Relaxed structures: PbSe

The crystal structure of PbSe was changed from Cmcm to Pm-3m, NiAs type or rocksalt. The composition was held, and the atoms and the lattice relaxed within each structure's symmetry.

PbSe (P63/mmc), relaxed in rev-vdW-DF2 (VASP):
{"group": "P6_3/mmc", "cell": {"a": 4.254, "c": 7.582}, "sites": [["Pb", "2a", 0, 0, 0], ["Se", "2c", "1/3", "2/3", 0.25]]}
